Relaxed structures: KMnCl3

In KMnCl3, one Mn atom in 6 was replaced by Cr or Fe. All runs used one cell of 30 atoms, in which the atoms and the lattice relaxed.

Cr substituting for Mn in KMnCl3 (P-1), 1 in 6, spin-polarized, relaxed in r2SCAN:
30
Lattice="-2.1154 -6.2538 8.3502 5.9793 1.7627 8.3361 -3.6442 8.9395 8.5213" pbc="T T T"
Cl 1.25 0.269 5.189
Cr 0.832 1.813 6.888
Cl 4.465 1.665 7.329
Cl -1.228 0.81 7.616
Cl 1.37 2.455 9.113
Mn 4.998 1.419 9.645
Mn -0.591 1.268 9.885
Cl 4.506 -0.638 10.559
Cl 0.848 6.857 10.86
Cl -0.268 -0.726 10.98
Cl 4.473 3.108 11.177
K -0.638 -3.748 11.315
Cl -1.4 2.779 11.481
K 1.55 4.058 11.809
K 4.414 0.64 13.412
K -1.32 0.394 13.716
K 0.643 8.257 13.679
Cl -4.382 1.244 13.924
Cl 1.551 1.69 13.958
Cl -0.44 -2.577 14.188
Cl -4.452 4.975 14.53
Cl 1.485 5.397 14.671
Mn -4.888 2.918 15.48
Mn 1.034 3.317 15.556
Cl -1.342 2.911 15.897
Cl -4.348 2.648 17.803
Cl 1.611 2.929 17.844
Mn -0.786 2.618 18.208
Cl -1.296 4.31 19.735
K 1.624 5.426 20.002

Cr substituting for Mn in KMnCl3 (P-1), 1 in 6, spin-polarized, relaxed in PBEsol:
30
Lattice="-2.0563 -6.0901 8.0801 6.155 1.844 8.2486 -3.4761 8.8185 8.3472" pbc="T T T"
Cl 1.29 0.314 5.137
Cr 0.873 1.825 6.822
Cl 4.588 1.801 7.238
Cl -1.135 0.839 7.486
Cl 1.59 2.502 8.918
Mn 5.257 1.52 9.46
Mn -0.316 1.327 9.619
Cl 4.714 -0.491 10.371
Cl 0.035 -0.614 10.744
Cl 1.081 6.867 10.668
K -0.514 -3.609 10.958
Cl 4.701 3.194 10.952
Cl -1.222 2.797 11.161
K 1.737 4.071 11.596
K 4.643 0.795 13.182
K -1.117 0.517 13.402
K 0.897 8.262 13.456
Cl -4.215 1.273 13.601
Cl 1.76 1.764 13.749
Cl -0.329 -2.471 13.812
Cl -4.255 4.937 14.199
Cl 1.701 5.416 14.41
Mn -4.768 2.92 15.121
Mn 1.201 3.383 15.299
Cl -1.119 3.061 15.562
Cl -4.093 2.62 17.344
Cl 1.924 2.984 17.484
Mn -0.409 2.745 17.766
Cl -0.971 4.411 19.258
K 1.967 5.47 19.61

Cr substituting for Mn in KMnCl3 (P-1), 1 in 6, spin-polarized, relaxed in HSE06:
30
Lattice="-2.1092 -6.3097 8.6028 6.167 1.786 8.6459 -3.59 8.9517 8.7396" pbc="T T T"
K -1.517 -1.114 5.249
Cl 1.333 0.287 5.409
Cr 0.912 1.828 7.126
Cl 4.632 1.586 7.698
Cl -1.105 0.743 7.88
Cl 1.395 2.48 9.375
Mn 5.227 1.417 10.03
Mn -0.537 1.231 10.18
Cl 4.803 -0.629 11.033
Cl 1.091 6.894 11.224
Cl -0.295 -0.772 11.313
Cl 4.676 3.123 11.552
K -0.55 -3.806 11.751
Cl -1.331 2.755 11.791
K 1.69 4.038 12.139
K -1.201 0.382 14.105
K 0.839 8.307 14.061
Cl -4.323 1.215 14.359
Cl 1.721 1.694 14.386
Cl -0.372 -2.608 14.658
Cl -4.477 4.94 14.896
Cl 1.578 5.4 15.018
Mn -4.869 2.895 15.915
Mn 1.179 3.332 15.985
Cl -1.172 2.828 16.43
Cl -4.274 2.696 18.25
Cl 1.802 3.011 18.294
Mn -0.575 2.586 18.756
Cl -1.106 4.281 20.296
K 1.846 5.401 20.668

Fe substituting for Mn in KMnCl3 (P-1), 1 in 6, spin-polarized, relaxed in r2SCAN:
30
Lattice="-1.5772 -5.9666 7.9352 5.9493 1.1715 7.9437 -4.2573 8.9194 8.008" pbc="T T T"
Cl 1.392 -0.035 5.158
Fe 0.984 1.663 6.59
Cl 4.502 1.364 6.948
Cl -1.386 1.53 6.977
Cl 1.491 1.227 8.857
Mn 4.963 0.89 9.247
Mn -0.907 1.08 9.276
Cl 4.406 -1.182 10.091
Cl -1.473 -0.986 10.14
Cl 0.127 6.365 10.152
Cl 4.594 2.566 10.825
Cl -1.316 2.77 10.837
K 0.099 -3.559 10.887
K 1.713 3.768 10.866
K -4.182 4.002 10.91
K 4.301 0.137 12.978
K -1.627 0.345 12.991
K 0.029 7.673 13.035
Cl 1.419 1.32 13.057
Cl -4.478 1.565 13.075
Cl 1.623 5.09 13.746
Cl -0.069 -2.252 13.817
Cl -4.282 5.321 13.784
Mn 1.04 3.03 14.596
Mn -4.864 3.258 14.63
Cl -1.379 2.922 14.953
Cl 1.545 2.589 16.896
Cl -4.389 2.789 16.93
Mn -0.871 2.463 17.248
Cl -1.282 4.15 18.804

Fe substituting for Mn in KMnCl3 (P-1), 1 in 6, spin-polarized, relaxed in PBEsol:
30
Lattice="-1.7853 -5.9943 7.7546 6.1786 1.4263 7.8399 -3.9081 8.7297 7.8329" pbc="T T T"
Cl 1.487 -0.002 5.144
Fe 0.974 1.662 6.563
Cl -1.326 1.573 6.84
Cl 4.668 1.634 6.874
Cl 1.667 1.189 8.696
Mn -0.674 1.087 9.034
Mn 5.352 1.157 9.055
Cl -1.28 -0.931 9.894
Cl 4.735 -0.86 9.898
Cl 0.672 6.472 9.947
Cl -1.155 2.76 10.548
Cl 4.863 2.811 10.583
K -0.063 -3.633 10.703
K -4.126 3.731 10.671
K 1.879 3.735 10.688
K -1.418 0.414 12.708
K 4.629 0.461 12.746
Cl -4.375 1.372 12.849
K 0.564 7.782 12.784
Cl 1.636 1.371 12.875
Cl -4.228 5.051 13.502
Cl 1.777 5.056 13.528
Cl -0.278 -2.329 13.552
Mn -4.863 3.046 14.357
Mn 1.151 3.047 14.381
Cl -1.189 2.946 14.67
Cl -4.176 2.581 16.541
Cl 1.853 2.601 16.566
Mn -0.488 2.488 16.852
Cl -0.992 4.152 18.364

Fe substituting for Mn in KMnCl3 (P-1), 1 in 6, spin-polarized, relaxed in HSE06:
30
Lattice="-1.9514 -6.2732 8.3777 6.2121 1.4685 8.3365 -3.8942 8.8547 8.3341" pbc="T T T"
K -1.568 -1.046 5.203
Cl 1.513 -0.007 5.48
Fe 1.003 1.689 6.921
Cl -1.339 1.346 7.398
Cl 4.751 1.508 7.391
Cl 1.59 1.358 9.205
Mn -0.773 0.992 9.713
Mn 5.301 1.127 9.705
Cl -1.229 -1.057 10.698
Cl 4.832 -0.924 10.665
Cl 0.816 6.578 10.661
Cl -1.274 2.681 11.278
Cl 4.818 2.809 11.276
K -0.281 -3.88 11.546
K 1.788 3.731 11.471
K -1.442 0.315 13.542
K 0.666 7.928 13.538
Cl -4.442 1.251 13.786
Cl 1.626 1.341 13.767
Cl 1.628 5.086 14.346
Cl -4.437 4.994 14.38
Cl -0.529 -2.538 14.464
Mn -4.915 2.947 15.345
Mn 1.152 3.043 15.318
Cl -1.241 2.718 15.765
Cl 1.728 2.687 17.633
Cl -4.357 2.575 17.663
Mn -0.663 2.354 18.079
Cl -1.154 4.041 19.642
K 1.929 5.103 19.847
